Crystal record: IrCoPt2O6 (Cmmm)

The starting structure is that of MnPt3O6 (Cmmm), with Mn replaced by Co, and the Pt on one of its sites replaced by Ir.

Method
VASP relaxed the atoms and the lattice in PBE+U, with PBE PAW potentials (O, Co, Ir, Pt), a 520 eV cutoff, Gaussian smearing of 0.05 eV, U = 3.32 eV on Co d and 4×4×7 k-points along the computed cell's own vectors. r2SCAN was run once at that geometry, with no U, from the same starting spins. The spins are collinear and spin–orbit coupling is left out, so no moment has an orbital part. An atom's moment is the part within a sphere round it, so the atoms' moments needn't add up to the cell's. In a test, such moments on V to Ni lay typically 0.2 to 0.4 μB from measured ordered moments. In a test, a search of spin orders like the one below ended with antiparallel spins for three in four known antiferromagnets, and with parallel ones for seven in eight ferromagnets.

Computing times, on virtual CPUs of a shared Intel Xeon server
Method | k-points | Work | Runs | Total CPU time
PBE+U (VASP) | 4×4×7 | 1 cell of 10 atoms, relaxed | 14 | 4.8 h
r2SCAN (VASP) | 4×4×7 | 1 cell of 10 atoms, fixed geometry | 1 | 6.8 min
A total includes any relaxation, mostly from another method's geometry, and further runs for band edges, spin states, other properties or references, whose cells and meshes can differ.

In a metal, r2SCAN tends to overstate moments. The PBE+U formation energy is against the pure elements, each relaxed by the same method but with no U on Co. It includes the fitted corrections of Wang et al. (2021) that the Materials Project uses: −0.687 eV for each O and −1.638 eV for each Co. In a test on known compounds, such values lay typically 0.05 eV per atom from measured enthalpies, and over 0.18 in one case of ten. It doesn't show whether the crystal is stable against other compounds.

Structure
The crystal is orthorhombic (Cmmm). Its 10-atom cell in extended XYZ format, in Å:
10
Lattice="3.5683 -5.0686 0 3.5683 5.0686 0 0 0 3.1778" pbc="T T T"
O 5.657 1.293 0
O 1.48 -1.293 0
O 5.657 -1.293 0
O 1.48 1.293 0
O 3.568 -1.482 1.589
O 3.568 1.482 1.589
Co 3.568 0 0
Ir 0 0 0
Pt 1.784 2.534 1.589
Pt 1.784 -2.534 1.589

Spin moments in μB, in the same order of atoms:
PBE+U: 0.04 0.04 0.04 0.04 0.06 0.06 2.74 0.30 0.02 0.02
r2SCAN: 0.04 0.04 0.04 0.04 0.08 0.08 2.71 0.33 0.00 0.00

Results
Net spin moment of the 10-atom cell: PBE+U gives 3.43 μB, r2SCAN gives 3.43 μB
Formation energy: PBE+U gives −1.014 eV/atom
Volume: PBE+U gives 11.49 Å³ per atom

In PBE+U the state given has parallel spins, and no gap or one of under 0.1 eV. Its spins started with sizes of 4 μB on Co and 1 μB on Ir. The crystal was first relaxed from a start with parallel spins, and two other patterns of signs were then tried at that geometry. The first state is the one given. The nearest other had antiparallel spins that cancel, and lay within 1 meV per atom of Co of it, above or below. So small a difference leaves the true order open. The relaxation kept the symmetry of the atoms and their starting spins. Any distortions of under 0.02 Å were then averaged out.